Relaxed structures: InPd6Te

A uniaxial stress strained InPd6Te along [110]. Positive strain is tensile. Indices refer to the conventional cell of the ordered crystal (P4/mmm). The atoms and the rest of the lattice relaxed, so that the only stress is the imposed one.

InPd6Te (P4/mmm), relaxed in PBEsol (Quantum ESPRESSO):
{"group": "P4/mmm", "cell": {"a": 3.996, "c": 7.997}, "sites": [["In", "1a", 0, 0, 0], ["Pd", "1c", 0.5, 0.5, 0], ["Pd", "1d", 0.5, 0.5, 0.5], ["Pd", "4i", 0, 0.5, 0.2472], ["Te", "1b", 0, 0, 0.5]]}

InPd6Te (P4/mmm), -1% uniaxial strain along [110], relaxed in r2SCAN (our DFT code):
{"group": "Cmmm", "cell": {"a": 5.625, "b": 5.692, "c": 8.125}, "sites": [["In", "2a", 0, 0, 0], ["Pd", "2b", 0, 0.5, 0], ["Pd", "2c", 0, 0.5, 0.5], ["Pd", "8m", 0.25, 0.25, 0.2474], ["Te", "2d", 0, 0, 0.5]]}

InPd6Te (P4/mmm), -1% uniaxial strain along [110], relaxed in PBEsol (Quantum ESPRESSO):
{"group": "Cmmm", "cell": {"a": 5.595, "b": 5.659, "c": 8.043}, "sites": [["In", "2a", 0, 0, 0], ["Pd", "2b", 0, 0.5, 0], ["Pd", "2c", 0, 0.5, 0.5], ["Pd", "8m", 0.25, 0.25, 0.2472], ["Te", "2d", 0, 0, 0.5]]}

InPd6Te (P4/mmm), -1% uniaxial strain along [110], relaxed in r2SCAN+SOC (our DFT code):
{"group": "Cmmm", "cell": {"a": 5.625, "b": 5.692, "c": 8.126}, "sites": [["In", "2a", 0, 0, 0], ["Pd", "2b", 0, 0.5, 0], ["Pd", "2c", 0, 0.5, 0.5], ["Pd", "8m", 0.25, 0.25, 0.2472], ["Te", "2d", 0, 0, 0.5]]}

InPd6Te (P4/mmm), -1% uniaxial strain along [110], relaxed in HSE06 (our DFT code):
{"group": "Cmmm", "cell": {"a": 5.62, "b": 5.69, "c": 8.085}, "sites": [["In", "2a", 0, 0, 0], ["Pd", "2b", 0, 0.5, 0], ["Pd", "2c", 0, 0.5, 0.5], ["Pd", "8m", 0.25, 0.25, 0.2495], ["Te", "2d", 0, 0, 0.5]]}

InPd6Te (P4/mmm), -1% uniaxial strain along [110], relaxed in optB88-vdW (CP2K):
{"group": "Cmmm", "cell": {"a": 5.722, "b": 5.785, "c": 8.254}, "sites": [["In", "2a", 0, 0, 0], ["Pd", "2b", 0, 0.5, 0], ["Pd", "2c", 0, 0.5, 0.5], ["Pd", "8m", 0.25, 0.25, 0.2442], ["Te", "2d", 0, 0, 0.5]]}

InPd6Te (P4/mmm), +1% uniaxial strain along [110], relaxed in r2SCAN (our DFT code):
{"group": "Cmmm", "cell": {"a": 5.672, "b": 5.738, "c": 8.036}, "sites": [["In", "2a", 0, 0, 0], ["Pd", "2b", 0, 0.5, 0], ["Pd", "2c", 0, 0.5, 0.5], ["Pd", "8m", 0.25, 0.25, 0.2474], ["Te", "2d", 0, 0, 0.5]]}

InPd6Te (P4/mmm), +1% uniaxial strain along [110], relaxed in PBEsol (Quantum ESPRESSO):
{"group": "Cmmm", "cell": {"a": 5.643, "b": 5.708, "c": 7.951}, "sites": [["In", "2a", 0, 0, 0], ["Pd", "2b", 0, 0.5, 0], ["Pd", "2c", 0, 0.5, 0.5], ["Pd", "8m", 0.25, 0.25, 0.2472], ["Te", "2d", 0, 0, 0.5]]}

InPd6Te (P4/mmm), +1% uniaxial strain along [110], relaxed in r2SCAN+SOC (our DFT code):
{"group": "Cmmm", "cell": {"a": 5.672, "b": 5.738, "c": 8.038}, "sites": [["In", "2a", 0, 0, 0], ["Pd", "2b", 0, 0.5, 0], ["Pd", "2c", 0, 0.5, 0.5], ["Pd", "8m", 0.25, 0.25, 0.2472], ["Te", "2d", 0, 0, 0.5]]}

InPd6Te (P4/mmm), +1% uniaxial strain along [110], relaxed in HSE06 (our DFT code):
{"group": "Cmmm", "cell": {"a": 5.668, "b": 5.734, "c": 8.002}, "sites": [["In", "2a", 0, 0, 0], ["Pd", "2b", 0, 0.5, 0], ["Pd", "2c", 0, 0.5, 0.5], ["Pd", "8m", 0.25, 0.25, 0.2496], ["Te", "2d", 0, 0, 0.5]]}

InPd6Te (P4/mmm), +1% uniaxial strain along [110], relaxed in optB88-vdW (CP2K):
{"group": "Cmmm", "cell": {"a": 5.772, "b": 5.837, "c": 8.15}, "sites": [["In", "2a", 0, 0, 0], ["Pd", "2b", 0, 0.5, 0], ["Pd", "2c", 0, 0.5, 0.5], ["Pd", "8m", 0.25, 0.25, 0.2442], ["Te", "2d", 0, 0, 0.5]]}

InPd6Te (P4/mmm), +2% uniaxial strain along [110], relaxed in r2SCAN (our DFT code):
{"group": "Cmmm", "cell": {"a": 5.663, "b": 5.795, "c": 7.99}, "sites": [["In", "2a", 0, 0, 0], ["Pd", "2b", 0, 0.5, 0], ["Pd", "2c", 0, 0.5, 0.5], ["Pd", "8m", 0.25, 0.25, 0.2474], ["Te", "2d", 0, 0, 0.5]]}

InPd6Te (P4/mmm), +2% uniaxial strain along [110], relaxed in PBEsol (Quantum ESPRESSO):
{"group": "Cmmm", "cell": {"a": 5.634, "b": 5.764, "c": 7.905}, "sites": [["In", "2a", 0, 0, 0], ["Pd", "2b", 0, 0.5, 0], ["Pd", "2c", 0, 0.5, 0.5], ["Pd", "8m", 0.25, 0.25, 0.2472], ["Te", "2d", 0, 0, 0.5]]}

InPd6Te (P4/mmm), +2% uniaxial strain along [110], relaxed in r2SCAN+SOC (our DFT code):
{"group": "Cmmm", "cell": {"a": 5.662, "b": 5.795, "c": 7.992}, "sites": [["In", "2a", 0, 0, 0], ["Pd", "2b", 0, 0.5, 0], ["Pd", "2c", 0, 0.5, 0.5], ["Pd", "8m", 0.25, 0.25, 0.2472], ["Te", "2d", 0, 0, 0.5]]}

InPd6Te (P4/mmm), +2% uniaxial strain along [110], relaxed in HSE06 (our DFT code):
{"group": "Cmmm", "cell": {"a": 5.658, "b": 5.791, "c": 7.96}, "sites": [["In", "2a", 0, 0, 0], ["Pd", "2b", 0, 0.5, 0], ["Pd", "2c", 0, 0.5, 0.5], ["Pd", "8m", 0.25, 0.25, 0.2496], ["Te", "2d", 0, 0, 0.5]]}

InPd6Te (P4/mmm), +2% uniaxial strain along [110], relaxed in optB88-vdW (CP2K):
{"group": "Cmmm", "cell": {"a": 5.764, "b": 5.895, "c": 8.1}, "sites": [["In", "2a", 0, 0, 0], ["Pd", "2b", 0, 0.5, 0], ["Pd", "2c", 0, 0.5, 0.5], ["Pd", "8m", 0.25, 0.25, 0.2442], ["Te", "2d", 0, 0, 0.5]]}

InPd6Te (P4/mmm), +2% uniaxial strain along [110], other dimensions held, relaxed in r2SCAN (our DFT code):
{"group": "Cmmm", "cell": {"a": 5.681, "b": 5.795, "c": 8.08}, "sites": [["In", "2a", 0, 0, 0], ["Pd", "2b", 0, 0.5, 0], ["Pd", "2c", 0, 0.5, 0.5], ["Pd", "8m", 0.25, 0.25, 0.2471], ["Te", "2d", 0, 0, 0.5]]}

InPd6Te (P4/mmm), +2% uniaxial strain along [110], other dimensions held, relaxed in PBEsol (Quantum ESPRESSO):
{"group": "Cmmm", "cell": {"a": 5.651, "b": 5.764, "c": 7.996}, "sites": [["In", "2a", 0, 0, 0], ["Pd", "2b", 0, 0.5, 0], ["Pd", "2c", 0, 0.5, 0.5], ["Pd", "8m", 0.25, 0.25, 0.2471], ["Te", "2d", 0, 0, 0.5]]}

InPd6Te (P4/mmm), +2% uniaxial strain along [110], other dimensions held, relaxed in r2SCAN+SOC (our DFT code):
{"group": "Cmmm", "cell": {"a": 5.682, "b": 5.795, "c": 8.082}, "sites": [["In", "2a", 0, 0, 0], ["Pd", "2b", 0, 0.5, 0], ["Pd", "2c", 0, 0.5, 0.5], ["Pd", "8m", 0.25, 0.25, 0.2469], ["Te", "2d", 0, 0, 0.5]]}

InPd6Te (P4/mmm), +2% uniaxial strain along [110], other dimensions held, relaxed in HSE06 (our DFT code):
{"group": "Cmmm", "cell": {"a": 5.677, "b": 5.791, "c": 8.045}, "sites": [["In", "2a", 0, 0, 0], ["Pd", "2b", 0, 0.5, 0], ["Pd", "2c", 0, 0.5, 0.5], ["Pd", "8m", 0.25, 0.25, 0.2495], ["Te", "2d", 0, 0, 0.5]]}

InPd6Te (P4/mmm), +2% uniaxial strain along [110], other dimensions held, relaxed in optB88-vdW (CP2K):
{"group": "Cmmm", "cell": {"a": 5.779, "b": 5.895, "c": 8.202}, "sites": [["In", "2a", 0, 0, 0], ["Pd", "2b", 0, 0.5, 0], ["Pd", "2c", 0, 0.5, 0.5], ["Pd", "8m", 0.25, 0.25, 0.2438], ["Te", "2d", 0, 0, 0.5]]}
